Relaxed structures: V8Mo

Films of V8Mo with (101) faces were cut to different thicknesses. Each has the bulk's composition, and bare surfaces. Indices refer to the conventional cell of the ordered crystal (I4/mmm). On the cubic axes of the simpler crystal in which V and Mo aren't told apart, (101) is of the type {310}. The in-plane lattice was held at the bulk's, and all atoms relaxed.

The (101) surface of V8Mo (I4/mmm), 5.6 Å film, relaxed in r2SCAN:
18
Lattice="6.5442 0.0002 0 -0.3422 6.5353 0 0 0 17.7213" pbc="T T F"
V 1.687 0.477 6.682
V 3.712 2.688 6.668
V 5.814 4.826 6.682
Mo 5.893 0.618 7.372
V 1.421 2.811 7.436
V 3.47 4.969 7.436
V 3.433 0.886 8.355
V 5.497 3.061 8.355
V 1.029 5.234 8.392
V 3.119 3.251 9.33
V 1.057 1.063 9.367
V 5.196 5.424 9.367
Mo 5.141 1.332 10.349
V 0.679 3.515 10.285
V 2.727 5.674 10.285
V 2.803 1.472 11.039
V 4.879 3.659 11.039
V 0.436 5.797 11.054

The (101) surface of V8Mo (I4/mmm), 5.6 Å film, relaxed in PBEsol:
18
Lattice="6.492 -0.0002 0 -0.3398 6.4831 0 0 0 17.7213" pbc="T T F"
V 1.674 0.481 6.693
V 3.683 2.665 6.687
V 5.759 4.786 6.693
Mo 5.841 0.618 7.382
V 1.41 2.787 7.446
V 3.443 4.929 7.446
V 3.405 0.879 8.364
V 5.453 3.036 8.364
V 1.019 5.194 8.391
V 3.095 3.223 9.33
V 1.049 1.055 9.357
V 5.154 5.38 9.357
Mo 5.105 1.316 10.339
V 0.672 3.487 10.276
V 2.705 5.629 10.276
V 2.78 1.452 11.029
V 4.847 3.63 11.029
V 0.431 5.751 11.034

The (101) surface of V8Mo (I4/mmm), 8.5 Å film, relaxed in r2SCAN:
27
Lattice="6.5442 0.0002 0 -0.3422 6.5353 0 0 0 20.5404" pbc="T T F"
V 1.813 0.327 6.71
V 3.856 2.551 6.691
V 5.97 4.708 6.71
Mo 5.954 0.56 7.344
V 1.495 2.774 7.453
V 3.51 4.897 7.453
V 3.451 0.855 8.356
V 5.529 3.045 8.356
V 1.055 5.209 8.402
V 1.043 1.083 9.302
V 3.104 3.265 9.281
V 5.175 5.437 9.302
Mo 5.175 1.3 10.27
V 0.718 3.499 10.27
V 2.745 5.635 10.27
V 2.762 1.516 11.239
V 4.832 3.698 11.239
V 0.359 5.87 11.26
V 2.408 3.925 12.139
V 0.355 1.744 12.185
V 4.479 6.09 12.185
V -0.047 4.237 13.088
V 1.968 6.361 13.088
Mo 4.396 2.039 13.197
V 6.494 0.048 13.849
V 1.992 2.272 13.83
V 4.038 4.427 13.83

The (101) surface of V8Mo (I4/mmm), 8.5 Å film, relaxed in PBEsol:
27
Lattice="6.492 -0.0002 0 -0.3398 6.4831 0 0 0 20.5404" pbc="T T F"
V 1.779 0.355 6.729
V 3.802 2.552 6.715
V 5.89 4.688 6.729
Mo 5.887 0.574 7.367
V 1.466 2.758 7.472
V 3.475 4.875 7.472
V 3.415 0.855 8.371
V 5.477 3.028 8.371
V 1.036 5.178 8.411
V 1.035 1.079 9.313
V 3.079 3.239 9.292
V 5.129 5.392 9.313
Mo 5.134 1.289 10.27
V 0.711 3.469 10.27
V 2.725 5.592 10.27
V 2.74 1.499 11.227
V 4.799 3.669 11.227
V 0.356 5.822 11.249
V 2.4 3.883 12.13
V 0.36 1.723 12.17
V 4.451 6.033 12.17
V -0.039 4.186 13.069
V 1.97 6.303 13.069
Mo 4.38 2.004 13.174
V 6.465 0.026 13.825
V 1.996 2.223 13.811
V 4.037 4.373 13.811

The (101) surface of V8Mo (I4/mmm), 11.3 Å film, relaxed in r2SCAN:
36
Lattice="6.5442 0.0002 0 -0.3422 6.5353 0 0 0 23.3595" pbc="T T F"
V 1.848 0.298 6.701
V 3.885 2.523 6.686
V 6.001 4.674 6.701
Mo 5.992 0.524 7.336
V 1.533 2.735 7.437
V 3.551 4.862 7.437
V 3.48 0.826 8.344
V 5.559 3.017 8.344
V 1.093 5.174 8.384
V 1.09 1.045 9.303
V 3.136 3.234 9.289
V 5.215 5.393 9.303
Mo 5.21 1.266 10.253
V 0.749 3.468 10.296
V 2.778 5.606 10.296
V 2.762 1.506 11.219
V 4.842 3.698 11.219
V 0.383 5.847 11.229
V 0.359 1.742 12.141
V 2.396 3.937 12.131
V 4.481 6.086 12.141
Mo 4.455 1.983 13.107
V 0.001 4.178 13.064
V 2.03 6.316 13.064
V 6.529 0.015 14.07
V 2.031 2.204 14.056
V 4.108 4.392 14.056
V 4.106 0.232 15.015
V 6.185 2.423 15.015
V 1.686 4.61 14.975
V 1.588 0.513 15.922
V 5.772 4.923 15.922
Mo 3.673 2.725 16.024
V 5.78 0.726 16.673
V 1.273 2.95 16.659
V 3.322 5.11 16.659

The (101) surface of V8Mo (I4/mmm), 11.3 Å film, relaxed in PBEsol:
36
Lattice="6.492 -0.0002 0 -0.3398 6.4831 0 0 0 23.3595" pbc="T T F"
V 1.807 0.329 6.727
V 3.831 2.525 6.716
V 5.918 4.661 6.727
Mo 5.921 0.542 7.366
V 1.5 2.726 7.464
V 3.509 4.842 7.464
V 3.445 0.828 8.368
V 5.505 3 8.368
V 1.071 5.144 8.403
V 1.079 1.044 9.324
V 3.108 3.211 9.307
V 5.166 5.35 9.324
Mo 5.165 1.259 10.262
V 0.737 3.442 10.301
V 2.754 5.567 10.301
V 2.736 1.494 11.218
V 4.803 3.673 11.218
V 0.374 5.806 11.233
V 0.36 1.728 12.141
V 2.383 3.9 12.127
V 4.445 6.033 12.141
Mo 4.423 1.963 13.097
V 0.002 4.139 13.058
V 2.019 6.264 13.058
V 2.016 2.179 14.036
V 4.082 4.355 14.036
V 6.479 0.012 14.053
V 4.083 0.223 14.991
V 6.143 2.394 14.991
V 1.685 4.561 14.956
V 1.596 0.497 15.895
V 5.74 4.863 15.895
Mo 3.667 2.681 15.994
V 5.757 0.697 16.644
V 1.289 2.894 16.632
V 3.33 5.044 16.632
